Relaxed structures: Ga2S3

Biaxial strain was applied to Ga2S3 in the (0001) plane. Positive strain is tensile. The atoms and the rest of the lattice relaxed, so that the only stress is the imposed one.

Ga2S3 (P61), -2% biaxial strain in the (0001) plane, relaxed in r2SCAN (doubtful: two programs disagree under PBEsol):
{"group": "P6_1", "cell": {"a": 6.347, "c": 18.264}, "sites": [["Ga", "6a", 0.0052, 0.331, 0.9998], ["Ga", "6a", 0.0157, 0.3618, 0.6638], ["S", "6a", 0.0006, 0.3531, 0.8725], ["S", "6a", 0.0011, 0.6737, 0.7097], ["S", "6a", 0.0054, 0.3255, 0.5374]]}

Ga2S3 (P61), -2% biaxial strain in the (0001) plane, relaxed in PBEsol (doubtful: two programs disagree under PBEsol):
{"group": "P6_1", "cell": {"a": 6.278, "c": 18.13}, "sites": [["Ga", "6a", 0.005, 0.3317, 0.9997], ["Ga", "6a", 0.0154, 0.3609, 0.6642], ["S", "6a", 0.0019, 0.3632, 0.8716], ["S", "6a", 0.0032, 0.6838, 0.0373], ["S", "6a", 0.005, 0.3262, 0.2104]]}

Ga2S3 (P61), -1% biaxial strain in the (0001) plane, relaxed in r2SCAN (doubtful: two programs disagree under PBEsol):
{"group": "P6_1", "cell": {"a": 6.412, "c": 18.204}, "sites": [["Ga", "6a", 0.0055, 0.3313, 0], ["Ga", "6a", 0.0168, 0.3627, 0.6637], ["S", "6a", 0.001, 0.3493, 0.8723], ["S", "6a", 0.0067, 0.6738, 0.7103], ["S", "6a", 0.0099, 0.3296, 0.5369]]}

Ga2S3 (P61), -1% biaxial strain in the (0001) plane, relaxed in PBEsol (doubtful: two programs disagree under PBEsol):
{"group": "P6_1", "cell": {"a": 6.342, "c": 18.075}, "sites": [["Ga", "6a", 0.0051, 0.3317, 0.9999], ["Ga", "6a", 0.0165, 0.362, 0.6641], ["S", "6a", 0.0004, 0.6741, 0.711], ["S", "6a", 0.0016, 0.3206, 0.5367], ["S", "6a", 0.002, 0.3593, 0.8714]]}

Ga2S3 (P61), +1% biaxial strain in the (0001) plane, relaxed in r2SCAN (doubtful: two programs disagree under PBEsol):
{"group": "P6_1", "cell": {"a": 6.542, "c": 18.082}, "sites": [["Ga", "6a", 0.0057, 0.3317, 0], ["Ga", "6a", 0.0197, 0.3655, 0.6634], ["S", "6a", 0.0018, 0.3414, 0.8719], ["S", "6a", 0.0204, 0.6747, 0.7123], ["S", "6a", 0.0204, 0.3387, 0.5356]]}

Ga2S3 (P61), +1% biaxial strain in the (0001) plane, relaxed in PBEsol (doubtful: two programs disagree under PBEsol):
{"group": "P6_1", "cell": {"a": 6.471, "c": 17.96}, "sites": [["Ga", "6a", 0.0052, 0.3317, 0.0001], ["Ga", "6a", 0.0189, 0.3646, 0.6638], ["S", "6a", 0.0024, 0.351, 0.871], ["S", "6a", 0.0121, 0.3301, 0.5355], ["S", "6a", 0.0135, 0.6749, 0.7128]]}

Ga2S3 (P61), +2% biaxial strain in the (0001) plane, relaxed in r2SCAN (doubtful: two programs disagree under PBEsol):
{"group": "P6_1", "cell": {"a": 6.607, "c": 18.017}, "sites": [["Ga", "6a", 0.0058, 0.332, 0], ["Ga", "6a", 0.0215, 0.3671, 0.6631], ["S", "6a", 0.0023, 0.3373, 0.8716], ["S", "6a", 0.026, 0.3434, 0.535], ["S", "6a", 0.0281, 0.6753, 0.7135]]}

Ga2S3 (P61), +2% biaxial strain in the (0001) plane, relaxed in PBEsol (doubtful: two programs disagree under PBEsol):
{"group": "P6_1", "cell": {"a": 6.535, "c": 17.901}, "sites": [["Ga", "6a", 0.005, 0.3319, 0], ["Ga", "6a", 0.0206, 0.3664, 0.6636], ["S", "6a", 0.0029, 0.347, 0.8707], ["S", "6a", 0.018, 0.3351, 0.5348], ["S", "6a", 0.0218, 0.6757, 0.7141]]}

Ga2S3 (P61), +2% biaxial strain in the (0001) plane, other dimensions held, relaxed in r2SCAN (doubtful: two programs disagree under PBEsol):
{"group": "P6_1", "cell": {"a": 6.607, "c": 18.145}, "sites": [["Ga", "6a", 0.0048, 0.3318, 0.9999], ["Ga", "6a", 0.0226, 0.3679, 0.663], ["S", "6a", 0.002, 0.3375, 0.872], ["S", "6a", 0.0274, 0.3441, 0.5354], ["S", "6a", 0.0285, 0.676, 0.7129]]}

Ga2S3 (P61), +2% biaxial strain in the (0001) plane, other dimensions held, relaxed in PBEsol (doubtful: two programs disagree under PBEsol):
{"group": "P6_1", "cell": {"a": 6.535, "c": 18.018}, "sites": [["Ga", "6a", 0.0041, 0.3316, 0.9999], ["Ga", "6a", 0.0215, 0.3671, 0.6634], ["S", "6a", 0.0024, 0.3469, 0.8711], ["S", "6a", 0.0194, 0.3359, 0.5352], ["S", "6a", 0.022, 0.6763, 0.7136]]}
